Relaxed structures: Tb2O2Te

Films of Tb2O2Te with (101) faces were cut to different thicknesses. Each has the bulk's composition, and bare surfaces. The in-plane lattice was held at the bulk's, and all atoms relaxed.

Tb2O2Te (I4/mmm), spin-polarized, relaxed in PBEsol:
{"group": "I4/mmm", "cell": {"a": 3.891, "c": 12.338}, "sites": [["O", "4d", 0, 0.5, 0.25], ["Tb", "4e", 0, 0, 0.3394], ["Te", "2a", 0, 0, 0]]}

The (101) surface of Tb2O2Te (I4/mmm), 3.7 Å film, spin-polarized, relaxed in PBEsol:
5
Lattice="3.891 0 0 -1.9455 6.4682 0 0 0 15.5188" pbc="T T F"
O 1.945 4.447 6.734
Tb 0 5.464 6.989
Te 0 1.171 7.759
Tb 1.945 3.345 8.53
O 0 4.363 8.785

The (101) surface of Tb2O2Te (I4/mmm), 7.4 Å film, spin-polarized, relaxed in PBEsol:
10
Lattice="3.891 0 0 -1.9455 6.4682 0 0 0 19.2296" pbc="T T F"
O 1.945 4.53 6.748
Tb 0 5.531 6.78
Te 0 1.295 7.771
O 0 4.768 8.724
Tb 1.945 3.654 8.816
Tb 0 6.326 10.413
O 1.945 5.212 10.505
Te 0 2.217 11.458
Tb 1.945 4.45 12.45
O 0 5.451 12.481
